Relaxed structures: LiBi8InTe14

In LiBi8InTe14, a fraction x of the Bi atoms was replaced by Sb. Every composition used one cell of 24 atoms with 8 of these sites, and the atoms and the lattice relaxed.

LiBi8InTe14 (P2/m), relaxed in LDA (SIESTA):
{"group": "P2/m", "cell": {"a": 7.501, "b": 4.356, "c": 23.168, "beta": 90.01}, "sites": [["Bi", "2m", 0.3335, 0, 0.1525], ["Bi", "2m", 0.3343, 0, 0.4132], ["Bi", "2n", 0.1656, 0.5, 0.8398], ["Bi", "2n", 0.1674, 0.5, 0.5874], ["In", "1e", 0.5, 0.5, 0], ["Li", "1a", 0, 0, 0], ["Te", "1c", 0, 0, 0.5], ["Te", "1h", 0.5, 0.5, 0.5], ["Te", "2m", 0.0071, 0, 0.2322], ["Te", "2m", 0.3249, 0, 0.9314], ["Te", "2m", 0.3333, 0, 0.6632], ["Te", "2n", 0.1658, 0.5, 0.0677], ["Te", "2n", 0.1681, 0.5, 0.3377], ["Te", "2n", 0.4984, 0.5, 0.2308]]}

LiBi7SbInTe14 (Pm), relaxed in PBE+D3(BJ) (VASP):
{"group": "Pm", "cell": {"a": 7.516, "b": 4.364, "c": 23.426, "beta": 90.04}, "sites": [["Bi", "1a", 0.3341, 0, 0.4144], ["Bi", "1a", 0.3342, 0, 0.1506], ["Bi", "1a", 0.6661, 0, 0.8484], ["Bi", "1a", 0.6668, 0, 0.5881], ["Bi", "1b", 0.1666, 0.5, 0.5876], ["Bi", "1b", 0.8322, 0.5, 0.4133], ["Bi", "1b", 0.8343, 0.5, 0.1589], ["In", "1b", 0.4994, 0.5, 0.9976], ["Li", "1a", 0.0007, 0, 0.9996], ["Sb", "1b", 0.1669, 0.5, 0.8406], ["Te", "1a", 0.0011, 0, 0.7719], ["Te", "1a", 0.0083, 0, 0.2298], ["Te", "1a", 0.3209, 0, 0.929], ["Te", "1a", 0.3331, 0, 0.6621], ["Te", "1a", 0.6662, 0, 0.3384], ["Te", "1a", 0.6758, 0, 0.0671], ["Te", "1a", 0.9994, 0, 0.5006], ["Te", "1b", 0.165, 0.5, 0.0663], ["Te", "1b", 0.1678, 0.5, 0.3395], ["Te", "1b", 0.4926, 0.5, 0.7719], ["Te", "1b", 0.498, 0.5, 0.2284], ["Te", "1b", 0.5003, 0.5, 0.5014], ["Te", "1b", 0.8325, 0.5, 0.6636], ["Te", "1b", 0.8375, 0.5, 0.9309]]}

LiBi7SbInTe14 (Pm), relaxed in LDA (SIESTA):
{"group": "Pm", "cell": {"a": 7.485, "b": 4.347, "c": 23.122, "beta": 90.05}, "sites": [["Bi", "1a", 0.3336, 0, 0.1517], ["Bi", "1a", 0.3343, 0, 0.4138], ["Bi", "1a", 0.6669, 0, 0.5884], ["Bi", "1a", 0.6669, 0, 0.8477], ["Bi", "1b", 0.1668, 0.5, 0.588], ["Bi", "1b", 0.832, 0.5, 0.4126], ["Bi", "1b", 0.8339, 0.5, 0.1594], ["In", "1b", 0.4994, 0.5, 0.9977], ["Li", "1a", 0.0004, 0, 0.9999], ["Sb", "1b", 0.1674, 0.5, 0.8397], ["Te", "1a", 0.0003, 0, 0.7699], ["Te", "1a", 0.0073, 0, 0.2317], ["Te", "1a", 0.322, 0, 0.9293], ["Te", "1a", 0.3334, 0, 0.6637], ["Te", "1a", 0.6659, 0, 0.3366], ["Te", "1a", 0.674, 0, 0.0673], ["Te", "1a", 0.9994, 0, 0.5005], ["Te", "1b", 0.1657, 0.5, 0.0667], ["Te", "1b", 0.1679, 0.5, 0.3379], ["Te", "1b", 0.4946, 0.5, 0.7701], ["Te", "1b", 0.4978, 0.5, 0.2304], ["Te", "1b", 0.5004, 0.5, 0.5012], ["Te", "1b", 0.8325, 0.5, 0.6648], ["Te", "1b", 0.8371, 0.5, 0.9312]]}

LiBi4Sb4InTe14 (P2/m), relaxed in LDA (SIESTA):
{"group": "P2/m", "cell": {"a": 7.443, "b": 4.312, "c": 23.035, "beta": 90.1}, "sites": [["Bi", "2m", 0.3342, 0, 0.5865], ["Bi", "2n", 0.1665, 0.5, 0.16], ["In", "1e", 0.5, 0.5, 0], ["Li", "1a", 0, 0, 0], ["Sb", "2m", 0.3339, 0, 0.8469], ["Sb", "2n", 0.1671, 0.5, 0.414], ["Te", "1c", 0, 0, 0.5], ["Te", "1h", 0.5, 0.5, 0.5], ["Te", "2m", 0.0146, 0, 0.7686], ["Te", "2m", 0.3247, 0, 0.0691], ["Te", "2m", 0.3251, 0, 0.3381], ["Te", "2n", 0.1602, 0.5, 0.6613], ["Te", "2n", 0.1678, 0.5, 0.9305], ["Te", "2n", 0.4924, 0.5, 0.7689]]}

LiBiSb7InTe14 (Pm), relaxed in LDA (SIESTA):
{"group": "Pm", "cell": {"a": 7.383, "b": 4.284, "c": 22.906, "beta": 90.03}, "sites": [["Bi", "1a", 0.6668, 0, 0.5845], ["In", "1b", 0.4999, 0.5, 0.0003], ["Li", "1a", 0.9998, 0, 0.0003], ["Sb", "1a", 0.3333, 0, 0.1527], ["Sb", "1a", 0.3342, 0, 0.4119], ["Sb", "1a", 0.6665, 0, 0.848], ["Sb", "1b", 0.1669, 0.5, 0.5868], ["Sb", "1b", 0.1675, 0.5, 0.8403], ["Sb", "1b", 0.8322, 0.5, 0.4143], ["Sb", "1b", 0.833, 0.5, 0.1605], ["Te", "1a", 0.0044, 0, 0.4988], ["Te", "1a", 0.0074, 0, 0.2311], ["Te", "1a", 0.3228, 0, 0.9301], ["Te", "1a", 0.3281, 0, 0.6623], ["Te", "1a", 0.6683, 0, 0.3382], ["Te", "1a", 0.677, 0, 0.0708], ["Te", "1a", 0.9924, 0, 0.7702], ["Te", "1b", 0.1631, 0.5, 0.07], ["Te", "1b", 0.166, 0.5, 0.3383], ["Te", "1b", 0.4957, 0.5, 0.4976], ["Te", "1b", 0.4985, 0.5, 0.2304], ["Te", "1b", 0.5018, 0.5, 0.7698], ["Te", "1b", 0.8364, 0.5, 0.9306], ["Te", "1b", 0.8378, 0.5, 0.6623]]}
